Relaxed structures: Ti4AgZn

In Ti4AgZn, a fraction x of the Ag atoms was replaced by Pd. Every composition used one cell of 12 atoms with 2 of these sites, and the atoms and the lattice relaxed.

Ti4AgZn (P4/mmm), relaxed in PBEsol (our DFT code):
{"group": "P4/mmm", "cell": {"a": 2.948, "c": 11.144}, "sites": [["Ag", "1a", 0, 0, 0], ["Ti", "2g", 0, 0, 0.3428], ["Ti", "2h", 0.5, 0.5, 0.1776], ["Zn", "1d", 0.5, 0.5, 0.5]]}

Ti4AgZn (P4/mmm), relaxed in SCAN+rVV10 (VASP):
{"group": "P4/mmm", "cell": {"a": 2.974, "c": 11.062}, "sites": [["Ag", "1a", 0, 0, 0], ["Ti", "2g", 0, 0, 0.3436], ["Ti", "2h", 0.5, 0.5, 0.1765], ["Zn", "1d", 0.5, 0.5, 0.5]]}

Ti4AgZn (P4/mmm), relaxed in r2SCAN+D3(BJ) (our DFT code):
{"group": "P4/mmm", "cell": {"a": 2.962, "c": 11.088}, "sites": [["Ag", "1a", 0, 0, 0], ["Ti", "2g", 0, 0, 0.3439], ["Ti", "2h", 0.5, 0.5, 0.1782], ["Zn", "1d", 0.5, 0.5, 0.5]]}

Ti4AgZn (P4/mmm), relaxed in HSE06 (our DFT code):
{"group": "P4/mmm", "cell": {"a": 2.982, "c": 11.219}, "sites": [["Ag", "1a", 0, 0, 0], ["Ti", "2g", 0, 0, 0.3421], ["Ti", "2h", 0.5, 0.5, 0.1803], ["Zn", "1d", 0.5, 0.5, 0.5]]}

Ti4AgZn (P4/mmm), relaxed in AM05 (SIESTA):
{"group": "P4/mmm", "cell": {"a": 2.959, "c": 11.06}, "sites": [["Ag", "1a", 0, 0, 0], ["Ti", "2g", 0, 0, 0.3433], ["Ti", "2h", 0.5, 0.5, 0.1782], ["Zn", "1d", 0.5, 0.5, 0.5]]}

Ti8AgPdZn2 (I4/mmm), relaxed in PBEsol (our DFT code):
{"group": "I4/mmm", "cell": {"a": 4.191, "c": 21.702}, "sites": [["Ag", "2b", 0, 0, 0.5], ["Pd", "2a", 0, 0, 0], ["Ti", "4e", 0, 0, 0.17], ["Ti", "4e", 0, 0, 0.3303], ["Ti", "8g", 0, 0.5, 0.0857], ["Zn", "4d", 0, 0.5, 0.25]]}

Ti8AgPdZn2 (I4/mmm), relaxed in SCAN+rVV10 (VASP):
{"group": "I4/mmm", "cell": {"a": 4.224, "c": 21.595}, "sites": [["Ag", "2b", 0, 0, 0.5], ["Pd", "2a", 0, 0, 0], ["Ti", "4e", 0, 0, 0.17], ["Ti", "4e", 0, 0, 0.3304], ["Ti", "8g", 0, 0.5, 0.0849], ["Zn", "4d", 0, 0.5, 0.25]]}

Ti8AgPdZn2 (I4/mmm), relaxed in r2SCAN+D3(BJ) (our DFT code):
{"group": "I4/mmm", "cell": {"a": 4.204, "c": 21.649}, "sites": [["Ag", "2b", 0, 0, 0.5], ["Pd", "2a", 0, 0, 0], ["Ti", "4e", 0, 0, 0.1705], ["Ti", "4e", 0, 0, 0.3299], ["Ti", "8g", 0, 0.5, 0.086], ["Zn", "4d", 0, 0.5, 0.25]]}

Ti8AgPdZn2 (I4/mmm), relaxed in HSE06 (our DFT code):
{"group": "I4/mmm", "cell": {"a": 4.218, "c": 21.999}, "sites": [["Ag", "2b", 0, 0, 0.5], ["Pd", "2a", 0, 0, 0], ["Ti", "4e", 0, 0, 0.1694], ["Ti", "4e", 0, 0, 0.3311], ["Ti", "8g", 0, 0.5, 0.0865], ["Zn", "4d", 0, 0.5, 0.25]]}

Ti8AgPdZn2 (I4/mmm), relaxed in AM05 (SIESTA):
{"group": "I4/mmm", "cell": {"a": 4.206, "c": 21.521}, "sites": [["Ag", "2b", 0, 0, 0.5], ["Pd", "2a", 0, 0, 0], ["Ti", "4e", 0, 0, 0.1702], ["Ti", "4e", 0, 0, 0.3301], ["Ti", "8g", 0, 0.5, 0.0859], ["Zn", "4d", 0, 0.5, 0.25]]}

Ti4PdZn (P4/mmm), relaxed in r2SCAN (our DFT code):
{"group": "P4/mmm", "cell": {"a": 3.063, "c": 10.221}, "sites": [["Pd", "1a", 0, 0, 0], ["Ti", "2g", 0, 0, 0.3362], ["Ti", "2h", 0.5, 0.5, 0.1642], ["Zn", "1d", 0.5, 0.5, 0.5]]}

Ti4PdZn (P4/mmm), relaxed in PBEsol (our DFT code):
{"group": "P4/mmm", "cell": {"a": 3.053, "c": 10.038}, "sites": [["Pd", "1a", 0, 0, 0], ["Ti", "2g", 0, 0, 0.3363], ["Ti", "2h", 0.5, 0.5, 0.1645], ["Zn", "1d", 0.5, 0.5, 0.5]]}

Ti4PdZn (P4/mmm), relaxed in r2SCAN+D3(BJ) (our DFT code):
{"group": "P4/mmm", "cell": {"a": 3.048, "c": 10.109}, "sites": [["Pd", "1a", 0, 0, 0], ["Ti", "2g", 0, 0, 0.3367], ["Ti", "2h", 0.5, 0.5, 0.1647], ["Zn", "1d", 0.5, 0.5, 0.5]]}

Ti4PdZn (P4/mmm), relaxed in HSE06 (our DFT code):
{"group": "P4/mmm", "cell": {"a": 3.038, "c": 10.403}, "sites": [["Pd", "1a", 0, 0, 0], ["Ti", "2g", 0, 0, 0.3334], ["Ti", "2h", 0.5, 0.5, 0.1643], ["Zn", "1d", 0.5, 0.5, 0.5]]}
